Relaxed structures: K2Mg2SbAs

In K2Mg2SbAs, one As atom in 4 was replaced by S, Se or Te. All runs used one cell of 24 atoms, in which the atoms and the lattice relaxed.

K2Mg2SbAs (C2/c), relaxed in r2SCAN (VASP):
{"group": "C2/c", "cell": {"a": 9.383, "b": 16.062, "c": 6.619, "beta": 134.74}, "sites": [["As", "4e", 0, 0.0904, 0.25], ["K", "4e", 0, 0.1745, 0.75], ["K", "4e", 0, 0.3205, 0.25], ["Mg", "8f", 0.2385, 0, 0.7384], ["Sb", "4e", 0, 0.3975, 0.75]]}

K2Mg2SbAs (C2/c), relaxed in PBEsol (VASP):
{"group": "C2/c", "cell": {"a": 9.325, "b": 15.98, "c": 6.582, "beta": 134.72}, "sites": [["As", "4e", 0, 0.0923, 0.25], ["K", "4e", 0, 0.1742, 0.75], ["K", "4e", 0, 0.3213, 0.25], ["Mg", "8f", 0.2389, 0.0001, 0.7389], ["Sb", "4e", 0, 0.3961, 0.75]]}

S substituting for As in K2Mg2SbAs (C2/c), 1 in 4, relaxed in r2SCAN (VASP):
24
Lattice="0.0178 4.6963 8.0552 -0.0178 -4.6963 8.0552 9.4807 0.0352 0" pbc="T T T"
As 2.364 0.017 1.427
Sb 7.117 0.029 1.624
K 2.448 0.079 5.158
K 7.056 0.074 5.233
Sb 4.731 -2.331 6.385
Sb 0.009 2.348 6.4
As 4.749 2.366 6.604
S -0.009 -2.348 6.873
Mg 4.796 0.069 8.047
Mg 7.058 2.318 8.044
Mg 2.44 2.414 8.044
Mg 4.702 4.662 8.047
Mg 0.039 -4.666 8.082
Mg 2.343 -2.391 8.053
Mg 7.12 -2.27 8.053
Mg 9.424 0.005 8.082
As 7.117 0.018 9.482
Sb 2.364 0.006 9.679
K 4.749 2.366 10.85
K -0.009 -2.348 10.855
K 4.731 -2.331 10.899
K 0.009 2.348 10.902
K 7.033 -0.044 13.213
K 2.425 -0.039 13.288

S substituting for As in K2Mg2SbAs (C2/c), 1 in 4, relaxed in PBEsol (VASP):
24
Lattice="0.017 4.6705 7.993 -0.017 -4.6705 7.993 9.4397 0.0336 0" pbc="T T T"
As 2.353 0.016 1.452
Sb 7.088 0.028 1.634
K 2.433 0.076 5.129
K 7.025 0.074 5.198
Sb 4.711 -2.318 6.314
Sb 0.008 2.335 6.328
As 4.728 2.352 6.521
S -0.008 -2.335 6.785
Mg 0.039 -4.641 8.018
Mg 2.333 -2.377 7.987
Mg 7.09 -2.26 7.987
Mg 9.384 0.004 8.018
Mg 4.773 0.067 7.988
Mg 7.03 2.307 7.981
Mg 2.427 2.397 7.981
Mg 4.683 4.637 7.988
As 7.087 0.018 9.445
Sb 2.352 0.005 9.627
K -0.008 -2.335 10.766
K 4.711 -2.318 10.806
K 0.008 2.335 10.807
K 4.728 2.352 10.757
K 7.007 -0.042 13.122
K 2.415 -0.041 13.191

Se substituting for As in K2Mg2SbAs (C2/c), 1 in 4, spin-polarized, relaxed in r2SCAN (VASP):
24
Lattice="0.0148 4.7084 8.0119 -0.0148 -4.7084 8.0119 9.5285 0.0293 0" pbc="T T T"
Mg 0.061 -0.014 0.043
As 2.377 0.015 1.426
Sb 7.157 0.026 1.621
K 2.44 0.056 5.138
K 7.099 0.06 5.215
Sb 4.757 -2.34 6.344
Sb 0.007 2.354 6.359
Se -0.007 -2.354 6.636
As 4.772 2.369 6.573
Mg 2.407 -2.4 8.02
Mg 7.107 -2.279 8.02
Mg 4.817 0.067 8.009
Mg 7.089 2.322 8.001
Mg 2.454 2.416 8.001
Mg 4.727 4.671 8.009
Mg 9.467 0.043 8.055
As 7.151 0.014 9.438
Sb 2.372 0.003 9.633
K -0.007 -2.354 10.798
K 4.772 2.369 10.785
K 4.757 -2.34 10.886
K 0.007 2.354 10.886
K 2.43 -0.031 13.227
K 7.088 -0.026 13.15

Se substituting for As in K2Mg2SbAs (C2/c), 1 in 4, spin-polarized, relaxed in PBEsol (VASP):
24
Lattice="0.0129 4.6843 7.9812 -0.0129 -4.6843 7.9812 9.4583 0.0255 0" pbc="T T T"
Mg 0.061 -0.017 0.041
As 2.362 0.009 1.456
Sb 7.104 0.023 1.634
K 2.421 0.056 5.13
K 7.043 0.063 5.194
Sb 4.723 -2.329 6.305
Sb 0.006 2.342 6.311
As 4.736 2.355 6.51
Se -0.006 -2.342 6.583
Mg 2.383 -2.391 7.998
Mg 7.063 -2.267 7.998
Mg 9.397 0.042 8.022
Mg 4.779 0.068 7.977
Mg 7.039 2.31 7.969
Mg 2.432 2.399 7.969
Mg 4.692 4.642 7.977
As 7.097 0.017 9.437
Sb 2.354 0.002 9.615
K 4.736 2.355 10.745
K -0.006 -2.342 10.753
K 4.723 -2.329 10.823
K 0.006 2.342 10.832
K 7.037 -0.031 13.111
K 2.415 -0.038 13.176

Te substituting for As in K2Mg2SbAs (C2/c), 1 in 4, relaxed in r2SCAN (VASP):
24
Lattice="0.0056 4.7169 8.0346 -0.0056 -4.7169 8.0346 9.6186 0.0111 0" pbc="T T T"
As 2.414 -0.002 1.434
Sb 7.221 0.02 1.625
K 2.466 0.061 5.149
K 7.152 0.068 5.228
Sb 4.806 -2.353 6.362
Sb 0.003 2.358 6.384
Te -0.003 -2.358 6.471
As 4.812 2.364 6.586
Mg 4.854 0.07 8.037
Mg 7.138 2.322 8.006
Mg 2.486 2.406 8.006
Mg 4.77 4.658 8.037
Mg 2.517 -2.422 8.097
Mg 7.096 -2.284 8.097
Mg 9.546 0.102 8.141
Mg 0.078 4.626 8.141
As 7.204 0.014 9.469
Sb 2.398 -0.008 9.659
K -0.003 -2.358 10.827
K 4.812 2.364 10.811
K 4.806 -2.353 10.946
K 0.003 2.358 10.875
K 7.152 -0.05 13.184
K 2.467 -0.057 13.262

Te substituting for As in K2Mg2SbAs (C2/c), 1 in 4, relaxed in PBEsol (VASP):
24
Lattice="0.005 4.6866 7.9851 -0.005 -4.6866 7.9851 9.5664 0.0098 0" pbc="T T T"
As 2.403 -0.005 1.459
Sb 7.18 0.016 1.638
K 2.454 0.061 5.128
K 7.112 0.067 5.2
Sb 4.781 -2.338 6.3
Sb 0.003 2.343 6.319
Te -0.003 -2.343 6.414
As 4.786 2.348 6.507
Mg 2.498 -2.405 8.046
Mg 7.064 -2.272 8.046
Mg 4.826 0.068 7.987
Mg 7.103 2.309 7.952
Mg 2.469 2.388 7.952
Mg 4.746 4.628 7.987
Mg 9.497 0.099 8.092
Mg 0.074 4.598 8.092
As 7.164 0.015 9.445
Sb 2.386 -0.006 9.623
K 4.786 2.348 10.74
K -0.003 -2.343 10.754
K 0.003 2.343 10.801
K 4.781 -2.338 10.863
K 7.113 -0.052 13.113
K 2.454 -0.058 13.185
